Relaxed structures: Ge5Si2C3

Hydrostatic pressure was applied to Ge5Si2C3. The atoms and the lattice relaxed at each pressure.

Ge5Si2C3 (Cm), unstable to distortion according to a learned potential, relaxed in r2SCAN (VASP):
{"group": "Cm", "cell": {"a": 21.094, "b": 2.859, "c": 4.767, "beta": 101.83}, "sites": [["C", "2a", 0.0268, 0.5, 0.7261], ["C", "2a", 0.0771, 0.5, 0.5496], ["C", "2a", 0.0831, 0, 0.3804], ["Ge", "2a", 0.0227, 0, 0.9917], ["Ge", "2a", 0.1744, 0, 0.2923], ["Ge", "2a", 0.1745, 0.5, 0.8357], ["Ge", "2a", 0.3, 0, 0.4542], ["Ge", "2a", 0.4285, 0, 0.5181], ["Si", "2a", 0.2987, 0.5, 0.9289], ["Si", "2a", 0.4142, 0.5, 0.073]]}

Ge5Si2C3 (Cm), at 4 GPa, relaxed in r2SCAN (VASP):
{"group": "Cm", "cell": {"a": 20.96, "b": 2.825, "c": 4.691, "beta": 101.68}, "sites": [["C", "2a", 0.4162, 0.5, 0.6186], ["C", "2a", 0.4222, 0, 0.4482], ["C", "2a", 0.4735, 0, 0.2738], ["Ge", "2a", 0.0718, 0.5, 0.4779], ["Ge", "2a", 0.2004, 0.5, 0.5507], ["Ge", "2a", 0.3249, 0.5, 0.7063], ["Ge", "2a", 0.3252, 0, 0.1651], ["Ge", "2a", 0.4773, 0.5, 0.0039], ["Si", "2a", 0.0866, 0, 0.9342], ["Si", "2a", 0.202, 0, 0.0713]]}

Ge5Si2C3 (Cm), at 4 GPa, relaxed in PBEsol (GPAW):
{"group": "Cm", "cell": {"a": 21.015, "b": 2.782, "c": 4.706, "beta": 101.35}, "sites": [["C", "2a", 0.4163, 0.5, 0.6159], ["C", "2a", 0.4235, 0, 0.4549], ["C", "2a", 0.4733, 0, 0.2776], ["Ge", "2a", 0.0714, 0.5, 0.4722], ["Ge", "2a", 0.1992, 0.5, 0.5479], ["Ge", "2a", 0.3239, 0.5, 0.6993], ["Ge", "2a", 0.3252, 0, 0.1717], ["Ge", "2a", 0.4767, 0.5, 0.001], ["Si", "2a", 0.0876, 0, 0.9456], ["Si", "2a", 0.2029, 0, 0.064]]}

Ge5Si2C3 (Cm), at 8 GPa, relaxed in r2SCAN (VASP):
{"group": "Cm", "cell": {"a": 20.898, "b": 2.81, "c": 4.588, "beta": 101.44}, "sites": [["C", "2a", 0.0261, 0.5, 0.7259], ["C", "2a", 0.0785, 0.5, 0.5544], ["C", "2a", 0.0846, 0, 0.3816], ["Ge", "2a", 0.0225, 0, 0.9999], ["Ge", "2a", 0.1751, 0.5, 0.8348], ["Ge", "2a", 0.1758, 0, 0.2958], ["Ge", "2a", 0.299, 0, 0.4449], ["Ge", "2a", 0.428, 0, 0.5251], ["Si", "2a", 0.2976, 0.5, 0.9282], ["Si", "2a", 0.4128, 0.5, 0.0592]]}

Ge5Si2C3 (Cm), at 8 GPa, relaxed in PBEsol (GPAW):
{"group": "Cm", "cell": {"a": 20.891, "b": 2.758, "c": 4.639, "beta": 101.25}, "sites": [["C", "2a", 0.4156, 0.5, 0.615], ["C", "2a", 0.4227, 0, 0.4522], ["C", "2a", 0.4738, 0, 0.2783], ["Ge", "2a", 0.0717, 0.5, 0.4714], ["Ge", "2a", 0.1992, 0.5, 0.5515], ["Ge", "2a", 0.3232, 0.5, 0.6972], ["Ge", "2a", 0.3252, 0, 0.1711], ["Ge", "2a", 0.477, 0.5, 0.9972], ["Si", "2a", 0.0882, 0, 0.9499], ["Si", "2a", 0.2034, 0, 0.0661]]}

Ge5Si2C3 (Cm), at 12 GPa, relaxed in r2SCAN (VASP):
{"group": "Cm", "cell": {"a": 20.786, "b": 2.783, "c": 4.537, "beta": 101.32}, "sites": [["C", "2a", 0.0257, 0.5, 0.7251], ["C", "2a", 0.0788, 0.5, 0.5552], ["C", "2a", 0.0849, 0, 0.3819], ["Ge", "2a", 0.0223, 0, 0.0024], ["Ge", "2a", 0.1753, 0.5, 0.834], ["Ge", "2a", 0.1763, 0, 0.2983], ["Ge", "2a", 0.2993, 0, 0.4431], ["Ge", "2a", 0.4278, 0, 0.5265], ["Si", "2a", 0.2973, 0.5, 0.9279], ["Si", "2a", 0.4123, 0.5, 0.0556]]}

Ge5Si2C3 (Cm), at 12 GPa, relaxed in PBEsol (GPAW):
{"group": "Cm", "cell": {"a": 20.792, "b": 2.726, "c": 4.594, "beta": 101.15}, "sites": [["C", "2a", 0.415, 0.5, 0.6144], ["C", "2a", 0.4221, 0, 0.4501], ["C", "2a", 0.4741, 0, 0.2799], ["Ge", "2a", 0.0722, 0.5, 0.4716], ["Ge", "2a", 0.1991, 0.5, 0.554], ["Ge", "2a", 0.3224, 0.5, 0.6946], ["Ge", "2a", 0.325, 0, 0.1708], ["Ge", "2a", 0.4774, 0.5, 0.9927], ["Si", "2a", 0.0889, 0, 0.9546], ["Si", "2a", 0.2038, 0, 0.0672]]}
